Relaxed structures: FeGe

In FeGe, every Fe atom was replaced by Ni, Cu or Mo. Each began in the structure of FeGe, and the atoms and the lattice relaxed within its symmetry.

FeGe (P6/mmm), spin-polarized, relaxed in PBE (GPAW):
{"group": "P6/mmm", "cell": {"a": 4.97, "c": 4.052}, "sites": [["Fe", "3f", 0, 0.5, 0], ["Ge", "1a", 0, 0, 0], ["Ge", "2d", "1/3", "2/3", 0.5]]}

FeGe (P6/mmm), spin-polarized, relaxed in AM05 (VASP):
{"group": "P6/mmm", "cell": {"a": 4.892, "c": 3.97}, "sites": [["Fe", "3f", 0, 0.5, 0], ["Ge", "1a", 0, 0, 0], ["Ge", "2d", "1/3", "2/3", 0.5]]}

FeGe (P6/mmm), spin-polarized, relaxed in optB88-vdW (SIESTA):
{"group": "P6/mmm", "cell": {"a": 4.978, "c": 4.071}, "sites": [["Fe", "3f", 0, 0.5, 0], ["Ge", "1a", 0, 0, 0], ["Ge", "2d", "1/3", "2/3", 0.5]]}

NiGe (P6/mmm), relaxed in PBE (GPAW) (doubtful):
{"group": "P6/mmm", "cell": {"a": 5.018, "c": 3.96}, "sites": [["Ge", "1a", 0, 0, 0], ["Ge", "2d", "1/3", "2/3", 0.5], ["Ni", "3f", 0, 0.5, 0]]}

NiGe (P6/mmm), relaxed in AM05 (VASP):
{"group": "P6/mmm", "cell": {"a": 4.934, "c": 3.903}, "sites": [["Ge", "1a", 0, 0, 0], ["Ge", "2d", "1/3", "2/3", 0.5], ["Ni", "3f", 0, 0.5, 0]]}

NiGe (P6/mmm), relaxed in optB88-vdW (SIESTA):
{"group": "P6/mmm", "cell": {"a": 5.064, "c": 3.99}, "sites": [["Ge", "1a", 0, 0, 0], ["Ge", "2d", "1/3", "2/3", 0.5], ["Ni", "3f", 0, 0.5, 0]]}

CuGe (P6/mmm), unstable to distortion according to a learned potential, relaxed in PBE (GPAW):
{"group": "P6/mmm", "cell": {"a": 5.189, "c": 4.207}, "sites": [["Cu", "3f", 0, 0.5, 0], ["Ge", "1a", 0, 0, 0], ["Ge", "2d", "1/3", "2/3", 0.5]]}

CuGe (P6/mmm), unstable to distortion according to a learned potential, relaxed in AM05 (VASP):
{"group": "P6/mmm", "cell": {"a": 5.085, "c": 4.122}, "sites": [["Cu", "3f", 0, 0.5, 0], ["Ge", "1a", 0, 0, 0], ["Ge", "2d", "1/3", "2/3", 0.5]]}

CuGe (P6/mmm), unstable to distortion according to a learned potential, relaxed in optB88-vdW (SIESTA):
{"group": "P6/mmm", "cell": {"a": 5.161, "c": 4.41}, "sites": [["Cu", "3f", 0, 0.5, 0], ["Ge", "1a", 0, 0, 0], ["Ge", "2d", "1/3", "2/3", 0.5]]}

MoGe (P6/mmm), relaxed in AM05 (VASP):
{"group": "P6/mmm", "cell": {"a": 5.346, "c": 4.285}, "sites": [["Ge", "1a", 0, 0, 0], ["Ge", "2d", "1/3", "2/3", 0.5], ["Mo", "3f", 0, 0.5, 0]]}

MoGe (P6/mmm), relaxed in optB88-vdW (SIESTA):
{"group": "P6/mmm", "cell": {"a": 5.438, "c": 4.355}, "sites": [["Ge", "1a", 0, 0, 0], ["Ge", "2d", "1/3", "2/3", 0.5], ["Mo", "3f", 0, 0.5, 0]]}

MoGe (P6/mmm), held on the lattice of FeGe, relaxed in PBE (GPAW):
{"group": "P6/mmm", "cell": {"a": 4.97, "c": 4.052}, "sites": [["Ge", "1a", 0, 0, 0], ["Ge", "2d", "1/3", "2/3", 0.5], ["Mo", "3f", 0, 0.5, 0]]}

MoGe (P6/mmm), held on the lattice of FeGe, relaxed in AM05 (VASP):
{"group": "P6/mmm", "cell": {"a": 4.892, "c": 3.97}, "sites": [["Ge", "1a", 0, 0, 0], ["Ge", "2d", "1/3", "2/3", 0.5], ["Mo", "3f", 0, 0.5, 0]]}

MoGe (P6/mmm), held on the lattice of FeGe, relaxed in optB88-vdW (SIESTA):
{"group": "P6/mmm", "cell": {"a": 4.978, "c": 4.071}, "sites": [["Ge", "1a", 0, 0, 0], ["Ge", "2d", "1/3", "2/3", 0.5], ["Mo", "3f", 0, 0.5, 0]]}
